Relaxed structures: CuGeP2

The outermost plane of P on both faces of a (110) film of CuGeP2 was replaced by As or Sb. The film has 16 atoms in its cell. They relaxed, at the in-plane lattice that an earlier step gave it.

A (110) film of CuGeP2, about 8 Å thick (on the ordered crystal's own axes), relaxed in PBEsol:
16
Lattice="6.4446 -0.0009 0 -2.099 6.0932 0 0 0 18.7503" pbc="T T F"
P -1.11 5.556 6.344
P 3.618 2.326 6.558
Cu -0.981 3.425 6.952
Ge 3.002 0.261 7.128
Cu 2.216 2.716 8.278
Ge 4.244 5.953 8.373
P 0.011 2.189 8.462
P 2.111 4.992 8.528
P 3.161 1.946 10.223
P -1.038 5.235 10.288
Ge 5.294 2.906 10.377
Cu 1.166 5.763 10.472
Ge 1.952 3.307 11.622
Cu 0.068 0.378 11.798
P 2.568 5.373 12.192
P -0.061 2.509 12.407

A (110) film of CuGeP2, about 8 Å thick (on the ordered crystal's own axes), relaxed in r2SCAN:
16
Lattice="6.4446 -0.0009 0 -2.099 6.0932 0 0 0 18.7503" pbc="T T F"
P -1.107 5.545 6.346
P 3.58 2.307 6.514
Cu -0.999 3.385 6.906
Ge 3.021 0.239 7.072
Cu 2.222 2.74 8.269
Ge 4.261 5.969 8.373
P 0.007 2.199 8.453
P 2.126 5.031 8.512
P 3.176 1.985 10.239
P -1.043 5.245 10.297
Ge 5.311 2.922 10.377
Cu 1.172 5.786 10.481
Ge 1.971 3.286 11.678
Cu 0.05 0.338 11.844
P 2.531 5.354 12.237
P -0.057 2.499 12.404

A (110) film of CuGeP2, about 8 Å thick (on the ordered crystal's own axes), with As for the outermost P, relaxed in PBEsol:
16
Lattice="6.4446 -0.0009 0 -2.099 6.0932 0 0 0 19.0632" pbc="T T F"
As -1.142 5.554 6.327
P 3.622 2.4 6.713
Cu -0.895 3.381 7.144
Ge 3.028 0.315 7.247
Cu 2.185 2.74 8.422
Ge 4.229 5.894 8.501
P 0.017 2.118 8.669
P 2.067 5.015 8.689
P 3.116 1.969 10.375
P -1.032 5.164 10.394
Ge 5.278 2.848 10.562
Cu 1.135 5.786 10.641
Ge 1.979 3.362 11.816
Cu 0.155 0.334 11.919
P 2.573 5.446 12.351
As -0.093 2.507 12.736

A (110) film of CuGeP2, about 8 Å thick (on the ordered crystal's own axes), with As for the outermost P, relaxed in r2SCAN:
16
Lattice="6.4446 -0.0009 0 -2.099 6.0932 0 0 0 19.0632" pbc="T T F"
As -1.142 5.549 6.326
P 3.58 2.38 6.666
Cu -0.916 3.34 7.093
Ge 3.05 0.291 7.192
Cu 2.191 2.76 8.418
Ge 4.248 5.913 8.504
P 0.012 2.13 8.657
P 2.087 5.052 8.67
P 3.136 2.005 10.393
P -1.037 5.177 10.406
Ge 5.297 2.867 10.559
Cu 1.142 5.807 10.646
Ge 2 3.338 11.871
Cu 0.134 0.294 11.97
P 2.53 5.427 12.397
As -0.092 2.502 12.737

A (110) film of CuGeP2, about 8 Å thick (on the ordered crystal's own axes), with Sb for the outermost P, relaxed in PBEsol:
16
Lattice="6.4446 -0.0009 0 -2.099 6.0932 0 0 0 19.0632" pbc="T T F"
Sb -1.171 5.488 6.063
P 3.604 2.54 6.649
Ge 3.073 0.439 7.203
Cu -0.79 3.261 7.195
Cu 2.136 2.795 8.382
Ge 4.209 5.81 8.467
P 2 5.078 8.699
P 0.05 2.006 8.756
P -1 5.052 10.307
P 3.049 2.031 10.364
Ge 5.258 2.764 10.596
Cu 1.087 5.841 10.681
Cu 0.26 0.215 11.868
Ge 2.024 3.486 11.861
P 2.555 5.586 12.414
Sb -0.122 2.441 13

A (110) film of CuGeP2, about 8 Å thick (on the ordered crystal's own axes), with Sb for the outermost P, relaxed in r2SCAN:
16
Lattice="6.4446 -0.0009 0 -2.099 6.0932 0 0 0 19.0632" pbc="T T F"
Sb -1.178 5.507 6.052
P 3.545 2.49 6.601
Ge 3.11 0.385 7.148
Cu -0.844 3.226 7.116
Cu 2.156 2.805 8.387
Ge 4.239 5.852 8.48
P 0.04 2.049 8.724
P 2.044 5.102 8.683
P -1.01 5.095 10.34
P 3.093 2.055 10.38
Ge 5.288 2.806 10.583
Cu 1.106 5.852 10.676
Cu 0.205 0.18 11.947
Ge 2.061 3.432 11.915
P 2.495 5.537 12.463
Sb -0.128 2.46 13.011
